Relaxed structures: K2NaRhF6

In K2NaRhF6, one Rh atom in 4 was replaced by Ru or Ir. All runs used one cell of 40 atoms, in which the atoms and the lattice relaxed.

Ru substituting for Rh in K2NaRhF6 (Fm-3m), 1 in 4, spin-polarized, relaxed in r2SCAN:
{"group": "Pm-3m", "cell": {"a": 8.34}, "sites": [["F", "6e", 0, 0, 0.2628], ["F", "6f", 0.2613, 0.5, 0.5], ["F", "12h", 0, 0.2371, 0.5], ["K", "8g", 0.2496, 0.2496, 0.2496], ["Na", "1a", 0, 0, 0], ["Na", "3c", 0, 0.5, 0.5], ["Rh", "3d", 0, 0, 0.5], ["Ru", "1b", 0.5, 0.5, 0.5]]}

Ru substituting for Rh in K2NaRhF6 (Fm-3m), 1 in 4, spin-polarized, relaxed in PBEsol:
{"group": "Pm-3m", "cell": {"a": 8.357}, "sites": [["F", "6e", 0, 0, 0.2639], ["F", "6f", 0.2625, 0.5, 0.5], ["F", "12h", 0, 0.236, 0.5], ["K", "8g", 0.2495, 0.2495, 0.2495], ["Na", "1a", 0, 0, 0], ["Na", "3c", 0, 0.5, 0.5], ["Rh", "3d", 0, 0, 0.5], ["Ru", "1b", 0.5, 0.5, 0.5]]}

Ir substituting for Rh in K2NaRhF6 (Fm-3m), 1 in 4, relaxed in r2SCAN:
{"group": "Pm-3m", "cell": {"a": 8.344}, "sites": [["F", "6e", 0, 0, 0.2629], ["F", "6f", 0.2598, 0.5, 0.5], ["F", "12h", 0, 0.237, 0.5], ["Ir", "1b", 0.5, 0.5, 0.5], ["K", "8g", 0.2497, 0.2497, 0.2497], ["Na", "1a", 0, 0, 0], ["Na", "3c", 0, 0.5, 0.5], ["Rh", "3d", 0, 0, 0.5]]}

Ir substituting for Rh in K2NaRhF6 (Fm-3m), 1 in 4, relaxed in PBEsol:
{"group": "Pm-3m", "cell": {"a": 8.362}, "sites": [["F", "6e", 0, 0, 0.264], ["F", "6f", 0.2609, 0.5, 0.5], ["F", "12h", 0, 0.2359, 0.5], ["Ir", "1b", 0.5, 0.5, 0.5], ["K", "8g", 0.2497, 0.2497, 0.2497], ["Na", "1a", 0, 0, 0], ["Na", "3c", 0, 0.5, 0.5], ["Rh", "3d", 0, 0, 0.5]]}

Ir substituting for Rh in K2NaRhF6 (Fm-3m), 1 in 4, relaxed in HSE06:
{"group": "Pm-3m", "cell": {"a": 8.417}, "sites": [["F", "6e", 0, 0, 0.2658], ["F", "6f", 0.2624, 0.5, 0.5], ["F", "12h", 0, 0.2341, 0.5], ["Ir", "1b", 0.5, 0.5, 0.5], ["K", "8g", 0.2496, 0.2496, 0.2496], ["Na", "1a", 0, 0, 0], ["Na", "3c", 0, 0.5, 0.5], ["Rh", "3d", 0, 0, 0.5]]}
